Relaxed structures: GeSi11

One point defect at a time was put into GeSi11: Si vacancy (site 1 of 6); Li interstitial; H interstitial. The perfect cell has 36 atoms. Its lattice was held, and the atoms relaxed.

GeSi11 (C2), relaxed in PBE (GPAW):
{"group": "C2", "cell": {"a": 12.292, "b": 5.492, "c": 7.782, "beta": 108.45}, "sites": [["Ge", "2a", 0, 0.7503, 0], ["Si", "2b", 0, 0.7496, 0.5], ["Si", "4c", 0.0004, 0.4959, 0.254], ["Si", "4c", 0.1668, 0.2502, 0.8321], ["Si", "4c", 0.1669, 0.9988, 0.5831], ["Si", "4c", 0.1671, 0.2498, 0.3348], ["Si", "4c", 0.1693, 0.0054, 0.085]]}

A neutral Si vacancy (site 1 of 6) in GeSi11 (C2), 36-atom cell, spin-polarized, relaxed in PBE (GPAW):
35
Lattice="-3.685 -2.7461 -7.3806 2.4608 5.4923 -7.3827 6.1458 -8.2384 -0.002" pbc="T T T"
Si 4.293 -2.764 -12.863
Si 0.03 -1.36 -12.313
Si 1.878 0.028 -11.694
Si 3.68 -6.861 -11.096
Si 3.678 -1.372 -11.019
Si 5.535 -5.502 -10.455
Si -0.6 -2.767 -10.495
Si 1.239 -4.12 -9.851
Si 1.242 1.359 -9.838
Si 3.084 -8.259 -9.27
Si 3.044 -2.741 -9.148
Si 4.917 -4.108 -8.619
Si -1.214 -1.368 -8.641
Si 0.586 -5.45 -7.988
Si 6.743 -2.701 -8.027
Si 0.625 -0.005 -7.976
Ge 2.459 -6.86 -7.375
Ge 2.499 4.124 -7.433
Ge 2.351 -1.552 -7.059
Si -1.765 -2.708 -6.758
Si 4.304 -5.42 -6.739
Si 4.282 -0.021 -6.749
Si -0.014 1.388 -6.155
Si 0.08 -4.064 -6.127
Si 6.141 -1.367 -6.143
Si 1.852 2.728 -5.535
Si 3.569 -4.026 -4.959
Si 3.694 -9.616 -4.914
Si 5.487 -2.757 -4.325
Si -0.587 -0.027 -4.336
Si 1.295 -1.43 -3.854
Si 3.073 -5.463 -3.121
Si 4.93 -6.866 -2.507
Si 0.66 -2.765 -1.965
Si 2.445 -4.147 -1.23

A neutral Li interstitial in GeSi11 (C2), 36-atom cell, relaxed in PBE (GPAW):
37
Lattice="-3.685 -2.7461 -7.3806 2.4608 5.4923 -7.3827 6.1458 -8.2384 -0.002" pbc="T T T"
Si 4.274 -2.726 -12.821
Si 0.008 -1.379 -12.291
Si 1.834 -0.006 -11.674
Si 3.703 -6.835 -11.126
Si 3.677 -1.34 -11.02
Si 5.547 -5.501 -10.468
Si -0.615 -2.757 -10.465
Si 1.224 -4.118 -9.859
Si 1.231 1.373 -9.849
Si 3.108 -8.222 -9.327
Si 3.063 -2.769 -9.247
Si 4.871 -4.156 -8.638
Si -1.207 -1.375 -8.629
Si 0.584 -5.465 -8.021
Si 6.665 -2.761 -8.032
Si 0.589 0.034 -8.005
Li 2.462 -9.611 -7.383
Ge 2.461 -6.852 -7.385
Ge 2.459 -1.37 -7.376
Ge 2.465 4.101 -7.39
Si 4.329 0.038 -6.759
Si 4.339 -5.47 -6.741
Si -1.74 -2.76 -6.732
Si 0.049 -4.155 -6.123
Si 6.125 -1.369 -6.143
Si -0.001 1.372 -6.145
Si 1.852 -2.763 -5.498
Si 1.844 2.712 -5.512
Si 3.701 -9.607 -4.906
Si 3.694 -4.121 -4.911
Si 5.522 -2.746 -4.308
Si -0.605 -0.003 -4.31
Si 1.227 -1.375 -3.693
Si 3.083 -5.481 -3.067
Si 4.91 -6.869 -2.487
Si 0.625 -2.77 -1.89
Si 2.457 -4.114 -1.235

A neutral H interstitial in GeSi11 (C2), 36-atom cell, spin-polarized, relaxed in PBE (GPAW):
37
Lattice="-3.685 -2.7461 -7.3806 2.4608 5.4923 -7.3827 6.1458 -8.2384 -0.002" pbc="T T T"
Si 4.228 -2.853 -12.842
Si 0.005 -1.391 -12.286
Si 1.829 -0.024 -11.686
Si 3.667 -6.867 -11.089
Si 3.666 -1.387 -11.074
Si 5.514 -5.514 -10.473
Si -0.63 -2.767 -10.462
Si 1.194 1.355 -9.869
Si 1.218 -4.114 -9.847
Si 3.069 -8.335 -9.341
Si 3.032 2.704 -9.284
Si 3.062 -2.77 -9.249
Si 4.946 -4.079 -8.668
Si -1.235 -1.396 -8.619
Si 0.473 -5.448 -8.042
Si 6.743 -2.71 -8.023
Si 0.565 0.018 -8.024
Ge 2.057 -7.163 -7.521
Ge 2.437 -1.375 -7.382
Ge 2.441 4.093 -7.399
H 3.397 -6.184 -7.083
Si -1.835 -2.748 -6.77
Si 4.309 0.021 -6.756
Si 4.617 -5.251 -6.658
Si -0.026 -4.136 -6.135
Si 6.084 -1.416 -6.145
Si 0.052 1.343 -6.127
Si 1.811 -2.78 -5.52
Si 1.858 2.714 -5.5
Si 3.669 -9.649 -4.937
Si 3.66 -4.096 -4.861
Si 5.497 -2.759 -4.282
Si -0.646 -0.047 -4.334
Si 1.206 -1.393 -3.703
Si 3.054 -5.529 -3.08
Si 4.894 -6.904 -2.517
Si 2.395 -4.144 -1.262
